Relaxed structures: Rb3NaAuICl2

Shear strain was applied to Rb3NaAuICl2 between [100] and [010]. The strain is the decrease of the right angle between them, in hundredths of a radian. Indices refer to the conventional cell of the ordered crystal (Pm). Only the atoms relaxed in the strained cells.

Rb3NaAuICl2 (Pm), relaxed in HSE06 (our DFT code):
{"group": "Pm", "cell": {"a": 8.234, "b": 4.716, "c": 8.395, "beta": 109.67}, "sites": [["Au", "1a", 0.0152, 0, 0.9909], ["Cl", "1a", 0.4863, 0, 0.5146], ["Cl", "1b", 0.0193, 0.5, 0.5198], ["I", "1b", 0.4681, 0.5, 0.9725], ["Na", "1a", 0.2464, 0, 0.7237], ["Rb", "1a", 0.7616, 0, 0.2693], ["Rb", "1b", 0.2522, 0.5, 0.2767], ["Rb", "1b", 0.751, 0.5, 0.7325]]}

Rb3NaAuICl2 (Pm), relaxed in PBEsol+D3 (GPAW):
{"group": "Pm", "cell": {"a": 7.848, "b": 4.56, "c": 8.288, "beta": 109.62}, "sites": [["Au", "1a", 0.0351, 0, 0.9945], ["Cl", "1a", 0.4915, 0, 0.5206], ["Cl", "1b", 0.0141, 0.5, 0.5174], ["I", "1b", 0.4501, 0.5, 0.965], ["Na", "1a", 0.238, 0, 0.7159], ["Rb", "1a", 0.7564, 0, 0.2594], ["Rb", "1b", 0.2538, 0.5, 0.2808], ["Rb", "1b", 0.761, 0.5, 0.7464]]}

Rb3NaAuICl2 (Pm), +1.5% shear strain between [100] and [010], relaxed in HSE06 (our DFT code):
8
Lattice="8.2342 0.0618 0.0145 0.0354 4.7176 0.0001 -2.8379 -0.0214 7.8985" pbc="T T T"
Rb 5.543 4.735 2.137
Rb 1.307 2.367 2.193
Cl -1.309 2.258 4.092
Cl 2.571 4.735 4.078
Na -0.012 0.084 5.728
Rb 4.123 2.39 5.795
I 1.113 2.4 7.69
Au -2.647 4.696 7.823

Rb3NaAuICl2 (Pm), +1.5% shear strain between [100] and [010], relaxed in PBEsol (our DFT code):
8
Lattice="8.0284 0.0602 -0.0001 0.0345 4.5973 0 -2.7808 -0.0209 7.7795" pbc="T T T"
Rb 5.403 4.631 2.079
Rb 1.267 2.306 2.151
Cl -1.276 2.266 4.049
Cl 2.534 4.613 4.003
Na -0.071 0.024 5.602
Rb 4.025 2.328 5.737
I 1.04 2.32 7.555
Au -2.568 4.575 7.722

Rb3NaAuICl2 (Pm), +1.5% shear strain between [100] and [010], relaxed in r2SCAN (our DFT code):
8
Lattice="8.1561 0.0609 0.0083 0.035 4.65 0 -2.8169 -0.0211 7.8315" pbc="T T T"
Rb 1.281 2.334 2.148
Rb 5.496 4.682 2.122
Cl 2.558 4.667 4.029
Cl -1.272 2.286 4.099
Na -0.049 0.028 5.653
Rb 4.091 2.355 5.758
I 1.088 2.347 7.613
Au -2.635 4.629 7.762

Rb3NaAuICl2 (Pm), +1.5% shear strain between [100] and [010], relaxed in PBEsol+D3 (SIESTA):
8
Lattice="7.727 0.0603 -0.0742 0.0332 4.6066 -0.0003 -2.7482 -0.0209 7.8978" pbc="T T T"
Au 0.373 0.01 -0.004
Rb 5.146 4.635 1.929
Rb 1.236 2.32 2.261
Cl -1.342 2.268 4.034
Cl 2.388 0.022 4.117
Na -0.146 0.01 5.59
Rb 3.869 2.344 5.897
I 0.763 2.308 7.545

Rb3NaAuICl2 (Pm), +2.25% shear strain between [100] and [010], relaxed in HSE06 (our DFT code):
8
Lattice="8.2342 0.0927 0.0145 0.053 4.7176 0.0001 -2.8379 -0.0321 7.8985" pbc="T T T"
Rb 5.56 4.745 2.136
Rb 1.315 2.372 2.195
Cl -1.307 2.213 4.083
Cl 2.587 4.744 4.081
Na -0.003 0.121 5.733
Rb 4.133 2.406 5.796
I 1.121 2.419 7.69
Au -2.628 4.686 7.824

Rb3NaAuICl2 (Pm), +2.25% shear strain between [100] and [010], relaxed in PBEsol (our DFT code):
8
Lattice="8.0284 0.0903 -0.0001 0.0517 4.5973 0 -2.7808 -0.0313 7.7795" pbc="T T T"
Rb 5.42 4.647 2.079
Rb 1.275 2.31 2.151
Cl -1.269 2.249 4.048
Cl 2.551 4.621 4.003
Na -0.069 0.036 5.603
Rb 4.034 2.343 5.737
I 1.049 2.331 7.555
Au -2.55 4.564 7.722

Rb3NaAuICl2 (Pm), +2.25% shear strain between [100] and [010], relaxed in r2SCAN (our DFT code):
8
Lattice="8.1561 0.0914 0.0083 0.0525 4.65 0.0001 -2.8169 -0.0316 7.8315" pbc="T T T"
Rb 1.289 2.338 2.148
Rb 5.513 4.698 2.122
Cl 2.574 4.675 4.03
Cl -1.265 2.266 4.095
Na -0.045 0.043 5.654
Rb 4.101 2.37 5.758
I 1.096 2.358 7.613
Au -2.616 4.618 7.762

Rb3NaAuICl2 (Pm), +2.25% shear strain between [100] and [010], relaxed in PBEsol+D3 (GPAW):
8
Lattice="7.8472 0.0896 -0.0332 0.0505 4.5622 -0.0002 -2.7502 -0.031 7.8172" pbc="T T T"
Rb 5.274 4.609 2.002
Rb 1.244 2.296 2.186
Cl -1.289 2.229 4.042
Cl 2.475 4.588 4.053
Na -0.1 0.031 5.592
Rb 3.945 2.332 5.809
I 0.904 2.305 7.529
Au -2.46 -0.027 7.774
